Relaxed structures: K2BiPb3

In K2BiPb3, every K atom was replaced by Rb or Cs. Each began in the structure of K2BiPb3, and the atoms and the lattice relaxed within its symmetry.

K2BiPb3 (R-3m), relaxed in r2SCAN (VASP):
{"group": "R-3m", "cell": {"a": 6.637, "c": 16.821}, "sites": [["Bi", "3a", 0, 0, 0], ["K", "6c", 0, 0, 0.3733], ["Pb", "9d", 0, 0.5, 0.5]]}

K2BiPb3 (R-3m), relaxed in PBEsol (GPAW):
{"group": "R-3m", "cell": {"a": 6.572, "c": 16.549}, "sites": [["Bi", "3a", 0, 0, 0], ["K", "6c", 0, 0, 0.3734], ["Pb", "9d", 0, 0.5, 0.5]]}

K2BiPb3 (R-3m), relaxed in revPBE (SIESTA):
{"group": "R-3m", "cell": {"a": 6.822, "c": 17.261}, "sites": [["Bi", "3a", 0, 0, 0], ["K", "6c", 0, 0, 0.3735], ["Pb", "9d", 0, 0.5, 0.5]]}

Rb2BiPb3 (R-3m), unstable to distortion according to a learned potential, relaxed in PBEsol (GPAW):
{"group": "R-3m", "cell": {"a": 6.65, "c": 16.708}, "sites": [["Bi", "3a", 0, 0, 0], ["Pb", "9d", 0, 0.5, 0.5], ["Rb", "6c", 0, 0, 0.3729]]}

Rb2BiPb3 (R-3m), unstable to distortion according to a learned potential, relaxed in revPBE (SIESTA):
{"group": "R-3m", "cell": {"a": 6.92, "c": 17.469}, "sites": [["Bi", "3a", 0, 0, 0], ["Pb", "9d", 0, 0.5, 0.5], ["Rb", "6c", 0, 0, 0.373]]}

Cs2BiPb3 (R-3m), unstable to distortion according to a learned potential, relaxed in PBEsol (GPAW):
{"group": "R-3m", "cell": {"a": 6.744, "c": 16.844}, "sites": [["Bi", "3a", 0, 0, 0], ["Cs", "6c", 0, 0, 0.3727], ["Pb", "9d", 0, 0.5, 0.5]]}

Cs2BiPb3 (R-3m), unstable to distortion according to a learned potential, relaxed in revPBE (SIESTA):
{"group": "R-3m", "cell": {"a": 7.047, "c": 17.68}, "sites": [["Bi", "3a", 0, 0, 0], ["Cs", "6c", 0, 0, 0.3729], ["Pb", "9d", 0, 0.5, 0.5]]}

Rb2BiPb3 (R-3m), held on the lattice of K2BiPb3, relaxed in r2SCAN (VASP):
{"group": "R-3m", "cell": {"a": 6.637, "c": 16.821}, "sites": [["Bi", "3a", 0, 0, 0], ["Pb", "9d", 0, 0.5, 0.5], ["Rb", "6c", 0, 0, 0.3727]]}

Rb2BiPb3 (R-3m), held on the lattice of K2BiPb3, relaxed in PBEsol (GPAW):
{"group": "R-3m", "cell": {"a": 6.572, "c": 16.549}, "sites": [["Bi", "3a", 0, 0, 0], ["Pb", "9d", 0, 0.5, 0.5], ["Rb", "6c", 0, 0, 0.3729]]}

Rb2BiPb3 (R-3m), held on the lattice of K2BiPb3, relaxed in revPBE (SIESTA):
{"group": "R-3m", "cell": {"a": 6.821, "c": 17.264}, "sites": [["Bi", "3a", 0, 0, 0], ["Pb", "9d", 0, 0.5, 0.5], ["Rb", "6c", 0, 0, 0.3731]]}
